Relaxed structures: TiWCu

Biaxial strain was applied to TiWCu in the (110) plane. Positive strain is tensile. Indices refer to the conventional cell of the ordered crystal (P4/nmm). The atoms and the rest of the lattice relaxed, so that the only stress is the imposed one.

TiWCu (P4/nmm), relaxed in AM05 (VASP):
{"group": "P4/nmm", "origin": 2, "cell": {"a": 3.12, "c": 8.769}, "sites": [["Cu", "2c", 0.25, 0.25, 0.0721], ["Ti", "2c", 0.25, 0.25, 0.7681], ["W", "2c", 0.25, 0.25, 0.4136]]}

TiWCu (P4/nmm), +1.2% biaxial strain in the (110) plane, relaxed in r2SCAN (our DFT code):
{"group": "Cmme", "cell": {"a": 4.408, "b": 4.504, "c": 8.938}, "sites": [["Cu", "4g", 0, 0.25, 0.0718], ["Ti", "4g", 0, 0.25, 0.7682], ["W", "4g", 0, 0.25, 0.414]]}

TiWCu (P4/nmm), +1.2% biaxial strain in the (110) plane, relaxed in PBEsol (our DFT code):
{"group": "Cmme", "cell": {"a": 4.384, "b": 4.478, "c": 8.875}, "sites": [["Cu", "4g", 0, 0.25, 0.0719], ["Ti", "4g", 0, 0.25, 0.7684], ["W", "4g", 0, 0.25, 0.4133]]}

TiWCu (P4/nmm), +1.2% biaxial strain in the (110) plane, relaxed in BEEF-vdW (VASP):
{"group": "Cmme", "cell": {"a": 4.447, "b": 4.541, "c": 9.03}, "sites": [["Cu", "4g", 0, 0.25, 0.0735], ["Ti", "4g", 0, 0.25, 0.7656], ["W", "4g", 0, 0.25, 0.4139]]}

TiWCu (P4/nmm), +2.4% biaxial strain in the (110) plane, relaxed in r2SCAN (our DFT code):
{"group": "Cmme", "cell": {"a": 4.368, "b": 4.557, "c": 9.044}, "sites": [["Cu", "4g", 0, 0.25, 0.0719], ["Ti", "4g", 0, 0.25, 0.7673], ["W", "4g", 0, 0.25, 0.4146]]}

TiWCu (P4/nmm), +2.4% biaxial strain in the (110) plane, relaxed in PBEsol (our DFT code):
{"group": "Cmme", "cell": {"a": 4.345, "b": 4.531, "c": 8.98}, "sites": [["Cu", "4g", 0, 0.25, 0.0719], ["Ti", "4g", 0, 0.25, 0.7674], ["W", "4g", 0, 0.25, 0.4139]]}

TiWCu (P4/nmm), +2.4% biaxial strain in the (110) plane, relaxed in BEEF-vdW (VASP):
{"group": "Cmme", "cell": {"a": 4.408, "b": 4.595, "c": 9.137}, "sites": [["Cu", "4g", 0, 0.25, 0.0737], ["Ti", "4g", 0, 0.25, 0.7645], ["W", "4g", 0, 0.25, 0.4145]]}

TiWCu (P4/nmm), +3.6% biaxial strain in the (110) plane, relaxed in r2SCAN (our DFT code):
{"group": "Cmme", "cell": {"a": 4.328, "b": 4.611, "c": 9.15}, "sites": [["Cu", "4g", 0, 0.25, 0.072], ["Ti", "4g", 0, 0.25, 0.7663], ["W", "4g", 0, 0.25, 0.4151]]}

TiWCu (P4/nmm), +3.6% biaxial strain in the (110) plane, relaxed in PBEsol (our DFT code):
{"group": "Cmme", "cell": {"a": 4.306, "b": 4.584, "c": 9.085}, "sites": [["Cu", "4g", 0, 0.25, 0.0721], ["Ti", "4g", 0, 0.25, 0.7664], ["W", "4g", 0, 0.25, 0.4144]]}

TiWCu (P4/nmm), +3.6% biaxial strain in the (110) plane, relaxed in AM05 (VASP):
{"group": "Cmme", "cell": {"a": 4.293, "b": 4.571, "c": 9.086}, "sites": [["Cu", "4g", 0, 0.25, 0.0723], ["Ti", "4g", 0, 0.25, 0.765], ["W", "4g", 0, 0.25, 0.4154]]}

TiWCu (P4/nmm), +3.6% biaxial strain in the (110) plane, relaxed in BEEF-vdW (VASP):
{"group": "Cmme", "cell": {"a": 4.369, "b": 4.649, "c": 9.244}, "sites": [["Cu", "4g", 0, 0.25, 0.0741], ["Ti", "4g", 0, 0.25, 0.7633], ["W", "4g", 0, 0.25, 0.4151]]}

TiWCu (P4/nmm), +3.6% biaxial strain in the (110) plane, other dimensions held, relaxed in r2SCAN (our DFT code):
{"group": "Cmme", "cell": {"a": 4.45, "b": 4.611, "c": 9.15}, "sites": [["Cu", "4g", 0, 0.25, 0.0727], ["Ti", "4g", 0, 0.25, 0.7653], ["W", "4g", 0, 0.25, 0.4158]]}

TiWCu (P4/nmm), +3.6% biaxial strain in the (110) plane, other dimensions held, relaxed in PBEsol (our DFT code):
{"group": "Cmme", "cell": {"a": 4.425, "b": 4.584, "c": 9.085}, "sites": [["Cu", "4g", 0, 0.25, 0.0726], ["Ti", "4g", 0, 0.25, 0.7656], ["W", "4g", 0, 0.25, 0.4151]]}

TiWCu (P4/nmm), +3.6% biaxial strain in the (110) plane, other dimensions held, relaxed in BEEF-vdW (VASP):
{"group": "Cmme", "cell": {"a": 4.488, "b": 4.649, "c": 9.244}, "sites": [["Cu", "4g", 0, 0.25, 0.0749], ["Ti", "4g", 0, 0.25, 0.7621], ["W", "4g", 0, 0.25, 0.4157]]}
